Tetragonal Sc6YN7 from first principles

Sc6YN7 was derived from Sc6InN7 (I4/mmm; itself made from ScN by substitution) by replacing In by Y.

The geometry is from HSE06 (our DFT code, 420 eV cutoff) under symmetry constraints. Values from r2SCAN (our DFT code), r2SCAN+SOC (our DFT code) and the machine-learned potential PET-OMAD-S follow a separate relaxation.

Computing times, on virtual CPUs of a shared AMD EPYC server
Method | k-points | One run
HSE06 (our DFT code) | 9×9×9 | 48 s on 16 CPUs
r2SCAN (our DFT code) | 9×9×9 | 81 s on 1 CPU
r2SCAN+SOC (our DFT code) | 9×9×9 | 1.9 min on 2 CPUs
PET-OMAD-S | n/a | under 1 s on 1 CPU
One run is the wall time to compute the 14-atom cell from scratch, at fixed geometry with those k-points, plus any analysis of its bands, orbitals and charges, which differs between methods.

Property | HSE06 | r2SCAN | r2SCAN+SOC | PET-OMAD-S
Band gap (eV) | 0.88 | 0.29 | 0.27 | n/a
Formation energy (eV/atom) | −2.020 | −2.125 | −2.125 | −2.035
Volume per atom (Å³) | 11.82 | 11.90 | 11.90 | 11.64
Bulk modulus (GPa) | n/a | n/a | n/a | 194
Shear modulus (GPa) | n/a | n/a | n/a | 155
Debye temperature from elasticity (K) | n/a | n/a | n/a | 835

Local-orbital LDA in the program CP2K disagrees on the band gap, giving 0.00 eV. N12 typically makes a semiconductor's gap 0.9 eV too narrow. N12 in the program VASP disagrees on the band gap, giving 0.00 eV.

At 0 K, PBEsol in our DFT code finds no imaginary vibration at the zone centre.

The crystal is tetragonal (I4/mmm). Its primitive cell in POSCAR format:
Sc6YN7
1.0
0 -3.2268 0
-3.2268 0 0
1.6134 -1.6134 -15.8973
N Sc Y
7 6 1
Direct
0.7151 0.2849 0.5699
0.1449 0.8551 0.7102
0.5758 0.4242 0.8485
0 0 0
0.4242 0.5758 0.1515
0.8551 0.1449 0.2898
0.2849 0.7151 0.4301
0.785 0.215 0.43
0.215 0.785 0.57
0.6451 0.3549 0.7099
0.0754 0.9246 0.8492
0.9246 0.0754 0.1508
0.3549 0.6451 0.2901
0.5 0.5 0